Relaxed structures: WZrS2Te2

Biaxial strain was applied to WZrS2Te2 in the (0001) plane. Positive strain is tensile. Indices refer to the conventional cell of the ordered crystal (P-6m2). The atoms and the rest of the lattice relaxed, so that the only stress is the imposed one.

WZrS2Te2 (P-6m2), +0.5% biaxial strain in the (0001) plane, relaxed in rVV10:
{"group": "P-6m2", "cell": {"a": 3.614, "c": 13.08}, "sites": [["S", "2g", 0, 0, 0.1206], ["Te", "2h", "1/3", "2/3", 0.3603], ["W", "1b", 0, 0, 0.5], ["Zr", "1c", "1/3", "2/3", 0]]}

WZrS2Te2 (P-6m2), +1% biaxial strain in the (0001) plane, relaxed in rVV10:
{"group": "P-6m2", "cell": {"a": 3.632, "c": 13.033}, "sites": [["S", "2g", 0, 0, 0.1206], ["Te", "2h", "1/3", "2/3", 0.3604], ["W", "1b", 0, 0, 0.5], ["Zr", "1c", "1/3", "2/3", 0]]}

WZrS2Te2 (P-6m2), +1.5% biaxial strain in the (0001) plane, relaxed in rVV10:
{"group": "P-6m2", "cell": {"a": 3.65, "c": 12.984}, "sites": [["S", "2g", 0, 0, 0.1207], ["Te", "2h", "1/3", "2/3", 0.3605], ["W", "1b", 0, 0, 0.5], ["Zr", "1c", "1/3", "2/3", 0]]}

WZrS2Te2 (P-6m2), +1.5% biaxial strain in the (0001) plane, other dimensions held, relaxed in rVV10:
{"group": "P-6m2", "cell": {"a": 3.65, "c": 13.125}, "sites": [["S", "2g", 0, 0, 0.1196], ["Te", "2h", "1/3", "2/3", 0.3618], ["W", "1b", 0, 0, 0.5], ["Zr", "1c", "1/3", "2/3", 0]]}
